Relaxed structures: AgCuSnTe3

One point defect at a time was put into AgCuSnTe3: Cu vacancy; Te-on-Ag antisite; Cu-on-Te antisite (next to 3 Ag, 2 Sn and 1 Te). The perfect cell has 24 atoms. Its lattice was held, and the atoms relaxed.

AgCuSnTe3 (P21/m), relaxed in r2SCAN:
{"group": "P2_1/m", "cell": {"a": 8.367, "b": 4.319, "c": 8.848, "beta": 93.15}, "sites": [["Ag", "2e", 0.1387, 0.75, 0.6669], ["Cu", "2e", 0.422, 0.25, 0.9921], ["Sn", "2e", 0.3604, 0.25, 0.3249], ["Te", "2e", 0.0987, 0.75, 0.3378], ["Te", "2e", 0.2516, 0.75, 0.9893], ["Te", "2e", 0.381, 0.25, 0.6642]]}

A neutral Cu vacancy in AgCuSnTe3 (P21/m), 24-atom cell, relaxed in r2SCAN (doubtful: the cells may differ in a second way, such as a distortion that only some of them made, so their differences needn't come from the stated change):
23
Lattice="0 -8.6382 0 8.3613 -4.3191 0.3158 0.1523 4.3191 8.8467" pbc="T T T"
Te 2.235 -9.718 0.154
Te 2.263 -5.399 0.163
Cu 4.933 -5.399 0.254
Cu 3.678 -7.597 0.451
Cu 3.678 -3.2 0.451
Te 7.502 -7.554 2.828
Ag 1.174 -5.399 2.785
Te 7.502 -3.244 2.828
Ag 1.15 -1.08 2.763
Te 3.236 -7.587 3.159
Te 3.236 -3.211 3.159
Sn 5.308 -9.718 3.337
Sn 5.282 -5.399 3.263
Te 0.821 -1.08 5.548
Te 0.848 -5.399 5.577
Te 5.309 -5.399 6.143
Ag 7.327 -7.553 6.201
Ag 7.327 -3.244 6.201
Te 5.328 -1.08 6.217
Sn 3.003 -3.257 6.268
Sn 3.003 1.098 6.268
Te 6.441 -7.511 9.081
Te 6.441 -3.287 9.081

A neutral Cu vacancy in AgCuSnTe3 (P21/m), 24-atom cell, relaxed in PBEsol:
23
Lattice="0 -8.5835 0 8.2318 -4.2918 0.1996 0.0359 4.2918 8.6104" pbc="T T T"
Te 2.054 -5.365 0.075
Te 2.026 -1.073 0.058
Cu 3.486 -7.532 0.233
Cu 3.486 -3.198 0.233
Ag 1.071 -5.365 2.827
Ag 1.065 -1.073 2.796
Sn 5.181 -9.656 2.869
Te 3.023 -7.524 2.886
Te 7.384 -7.492 2.934
Sn 5.163 -5.365 2.917
Te 3.023 -3.205 2.886
Te 7.384 -3.238 2.934
Te 0.875 -5.365 5.743
Te 0.865 -1.073 5.663
Te 5.258 -5.365 5.882
Te 5.273 -1.073 5.892
Ag 7.21 -7.503 5.987
Ag 7.21 -3.227 5.987
Sn 3.101 -3.225 6.077
Sn 3.101 1.08 6.077
Cu 4.882 -1.073 8.643
Te 6.149 -7.401 8.749
Te 6.149 -3.329 8.749

A neutral Te-on-Ag antisite in AgCuSnTe3 (P21/m), 24-atom cell, relaxed in r2SCAN (doubtful: the cells may differ in a second way, such as a distortion that only some of them made, so their differences needn't come from the stated change):
24
Lattice="0 -8.6382 0 8.3613 -4.3191 0.3158 0.1523 4.3191 8.8467" pbc="T T T"
Te 1.951 -1.08 0.154
Sn 5.363 -5.399 2.817
Sn 5.556 -9.718 2.903
Te 3.289 -7.616 3.045
Te 3.289 -3.182 3.045
Ag 1.222 -1.08 3.048
Te 1.138 -5.399 3.152
Te 7.619 -7.478 3.568
Te 7.619 -3.32 3.568
Te 5.372 -5.399 5.893
Te 5.363 -1.08 5.949
Sn 3.316 -3.243 6.066
Te 1.067 -1.08 6.094
Sn 3.316 1.083 6.066
Te 1.053 -5.399 6.282
Ag 7.41 -7.546 6.41
Ag 7.41 -3.252 6.41
Cu 4.781 -5.399 8.66
Cu 4.847 -1.08 8.71
Te 2.087 -1.08 8.817
Cu 3.547 -3.229 8.924
Cu 3.547 1.069 8.924
Te 6.229 -3.267 8.993
Te 6.229 1.108 8.993

A neutral Te-on-Ag antisite in AgCuSnTe3 (P21/m), 24-atom cell, relaxed in PBEsol:
24
Lattice="0 -8.5835 0 8.2318 -4.2918 0.1996 0.0359 4.2918 8.6104" pbc="T T T"
Cu 3.474 -7.502 0.203
Cu 3.474 -3.227 0.203
Te 2.025 -1.073 0.154
Sn 5.294 -9.656 2.762
Sn 5.071 -5.365 2.78
Ag 1.081 -1.073 2.822
Te 1.033 -5.365 2.931
Te 3.102 -7.589 2.973
Te 3.102 -3.141 2.973
Te 7.303 -7.376 3.129
Te 7.303 -3.354 3.129
Te 0.889 -1.073 5.644
Te 5.219 -5.365 5.825
Te 5.252 -1.073 5.796
Te 0.903 -5.365 5.93
Ag 7.192 -7.494 5.981
Sn 3.111 -3.192 6.017
Ag 7.192 -3.236 5.981
Sn 3.111 1.046 6.017
Cu 4.773 -5.365 8.589
Te 2.093 -1.073 8.583
Cu 4.807 -1.073 8.591
Te 6.222 -7.504 8.659
Te 6.222 -3.225 8.659

A neutral Cu-on-Te antisite (next to 3 Ag, 2 Sn and 1 Te) in AgCuSnTe3 (P21/m), 24-atom cell, relaxed in r2SCAN (doubtful: the cells may differ in a second way, such as a distortion that only some of them made, so their differences needn't come from the stated change):
24
Lattice="0 -8.6382 0 8.3613 -4.3191 0.3158 0.1523 4.3191 8.8467" pbc="T T T"
Sn 5.639 -9.718 2.946
Te 3.342 -7.565 2.871
Te 3.342 -3.233 2.871
Sn 5.673 -5.399 2.986
Ag 1.309 -1.08 3.068
Ag 1.414 -5.399 3.538
Te 7.832 -7.636 3.728
Te 7.832 -3.161 3.728
Sn 3.069 -3.38 5.808
Sn 3.069 1.221 5.808
Te 5.244 -5.399 5.944
Te 5.043 -1.08 5.916
Cu 1.231 -5.399 6.259
Te 0.893 -1.08 6.313
Ag 7.381 -7.725 6.44
Ag 7.381 -3.073 6.44
Cu 4.83 -5.399 8.637
Cu 4.692 -1.08 8.602
Te 2.054 -5.399 8.716
Cu 3.52 -3.27 8.936
Te 2.065 -1.08 8.888
Cu 3.52 1.11 8.936
Te 6.2 -3.181 8.978
Te 6.2 1.021 8.978

A neutral Cu-on-Te antisite (next to 3 Ag, 2 Sn and 1 Te) in AgCuSnTe3 (P21/m), 24-atom cell, relaxed in PBEsol:
24
Lattice="0 -8.5835 0 8.2318 -4.2918 0.1996 0.0359 4.2918 8.6104" pbc="T T T"
Te 1.889 -5.365 0.055
Sn 5.458 -9.656 2.718
Sn 5.474 -5.365 2.747
Te 3.204 -7.54 2.769
Te 3.204 -3.189 2.769
Ag 1.23 -1.073 2.996
Ag 1.36 -5.365 3.318
Te 7.668 -7.589 3.436
Te 7.668 -3.14 3.436
Te 5.152 -5.365 5.766
Sn 2.948 -3.378 5.778
Te 5.043 -1.073 5.754
Sn 2.948 1.232 5.778
Cu 1.009 -5.365 5.985
Te 0.772 -1.073 6.007
Ag 7.189 -7.665 6.131
Ag 7.189 -3.064 6.131
Cu 4.68 -5.365 8.42
Cu 4.536 -1.073 8.38
Te 1.884 3.219 8.454
Cu 3.354 -3.252 8.671
Te 6.053 -3.167 8.691
Te 6.053 1.021 8.691
Cu 3.354 1.106 8.671
